Monoclinic Li4Mn3NiO8 from first principles

The starting structure is Materials Project mp-760206.

Method
VASP relaxed the atoms and the lattice in PBE+U, with PBE PAW potentials (Li_sv, O, Mn_pv, Ni_pv), a 520 eV cutoff, Gaussian smearing of 0.05 eV, U = 3.9 eV on Mn d, U = 6.2 eV on Ni d and 5×5×5 k-points along the computed cell's own vectors. r2SCAN was run once at that geometry, with no U, from the same starting spins. The spins are collinear and spin–orbit coupling is left out, so no moment has an orbital part. An atom's moment is the part within a sphere round it, so the atoms' moments needn't add up to the cell's. In a test, such moments on V to Ni lay typically 0.2 to 0.4 μB from measured ordered moments. In a test, a search of spin orders like the one below ended with antiparallel spins for three in four known antiferromagnets, and with parallel ones for seven in eight ferromagnets.

Computing times, on virtual CPUs of a shared Intel Xeon server
Method | k-points | Work | Runs | Total CPU time
PBE+U (VASP) | 5×5×5 | 1 cell of 16 atoms, relaxed | 8 | 3 h
r2SCAN (VASP) | 5×5×5 | 1 cell of 16 atoms, fixed geometry | 1 | 62 min
A total includes any relaxation, mostly from another method's geometry, and further runs for band edges, spin states, other properties or references, whose cells and meshes can differ.

The PBE+U formation energy is against the pure elements, each relaxed by the same method but with no U on Mn or Ni. It includes the fitted corrections of Wang et al. (2021) that the Materials Project uses: −0.687 eV for each O, −1.668 eV for each Mn and −2.541 eV for each Ni. In a test on known compounds, such values lay typically 0.05 eV per atom from measured enthalpies, and over 0.18 in one case of ten. It doesn't show whether the crystal is stable against other compounds.

Results
Property | Method and value
Net spin moment of the 16-atom cell | PBE+U gives 13.00 μB, r2SCAN gives 13.00 μB
Formation energy | PBE+U gives −2.037 eV/atom
Volume | PBE+U gives 9.23 Å³ per atom

In PBE+U the state given has parallel spins, and a gap at the computed k-points. Its spins started with sizes of 5 μB on Mn and 1 μB on Ni. The crystal was first relaxed from a start with parallel spins, and two other patterns of signs were then tried at that geometry. The first state is the one given. The nearest other had antiparallel spins that don't cancel, with a net moment of 3.00 μB for this cell, and lay 12 meV per atom of Mn or Ni above it. An order that wasn't tried may lie lower. The relaxation kept the symmetry of the atoms and their starting spins. Any distortions of under 0.02 Å were then averaged out.

Structure
The crystal is monoclinic (C2/m). Its 16-atom cell in extended XYZ format, in Å:
16
Lattice="5.0635 -2.9946 -0.003 5.0635 2.9946 -0.003 -3.5091 0 4.8705" pbc="T T T"
Li 0.777 -1.497 2.434
Li 5.064 0 -0.003
Li 0 0 0
Li 0.777 1.497 2.434
O 1.678 0 1.377
O 2.566 -1.404 3.596
O 6.854 0 1.027
O 2.566 1.404 3.596
O 4.052 -1.404 1.268
O -0.236 0 3.838
O 4.052 1.404 1.268
O 4.939 0 3.488
Mn 2.532 1.497 -0.002
Mn 3.309 0 2.432
Mn 2.532 -1.497 -0.002
Ni -1.755 0 2.435

Spin moments in μB, in the same order of atoms:
PBE+U: 0.00 0.00 0.00 0.00 0.08 −0.02 −0.02 −0.02 −0.02 −0.02 −0.02 0.08 3.86 3.17 3.86 1.78
r2SCAN: 0.00 0.00 0.00 0.00 0.16 0.05 0.04 0.05 0.05 0.04 0.05 0.16 3.72 2.95 3.72 1.68